La4Ta2O11 (P-1)

This crystal was modelled from Bi4Ta2O11 (P-1) by replacing Bi by Sb, then replacing Sb by La.

VASP relaxed the cell in r2SCAN, with PBE PAW potentials (O, La, Ta_pv), a 520 eV cutoff, Gaussian smearing of 0.02 eV. That geometry also served for G0W0@r2SCAN (VASP).

Computing times, on virtual CPUs of a shared Intel Xeon server
Method | k-points | One run
r2SCAN (VASP) | 3×3×2 | 17 min on 16 CPUs
HSE06 (VASP) | 2×2×1 | 16 min on 16 CPUs
HSE12s (VASP) | 2×2×1 | 21 min on 16 CPUs
G0W0@r2SCAN (VASP) | 2×2×1 | 33 min on 16 CPUs
One run is the wall time to compute the 34-atom cell from scratch, at fixed geometry with those k-points, plus any analysis of its bands, orbitals and charges, which differs between methods.

An atom moved by 1.2 Å as the cell relaxed, so its bonds may not be those that it was built with. The G0W0@r2SCAN k-mesh misses a band edge, which was reached by a step of 0.09 eV along the r2SCAN bands.

data_La4Ta2O11
_symmetry_space_group_name_H-M 'P-1'
_symmetry_Int_Tables_number 2
_cell_length_a 6.548
_cell_length_b 7.836
_cell_length_c 10.148
_cell_angle_alpha 108.24
_cell_angle_beta 91.8
_cell_angle_gamma 91.79
loop_
_atom_site_label
_atom_site_fract_x
_atom_site_fract_y
_atom_site_fract_z
O1 0.0725 0.9203 0.1027
O2 0.0759 0.4282 0.111
O3 0.1341 0.6767 0.6106
O4 0.1063 0.226 0.607
O5 0.3098 0.7762 0.2836
O6 0.2875 0.2281 0.2621
O7 0.3125 0.0176 0.7201
O8 0.613 0.1677 0.1075
O9 0.6204 0.6433 0.1173
O10 0.5539 0.4956 0.3227
O11 0.478 0.1971 0.4802
Ta1 0.5887 0.2336 0.3104
Ta2 0.3935 0.2542 0.6801
La1 0.082 0.0342 0.3415
La2 0.1499 0.5289 0.3487
La3 0.2467 0.1361 0.0071
La4 0.2433 0.6415 0.0229

Property | r2SCAN | G0W0@r2SCAN
Band gap (eV) | 3.72 | 4.86
Formation energy (eV/atom) | −3.632 | n/a
Volume per atom (Å³) | 14.52 | n/a

In r2SCAN the gap is nearly direct; the valence edge is mainly O p; the conduction edge is mainly Ta d.

At 0 K, the machine-learned potential SevenNet-l3i5 finds no imaginary vibration in a supercell of 68 atoms.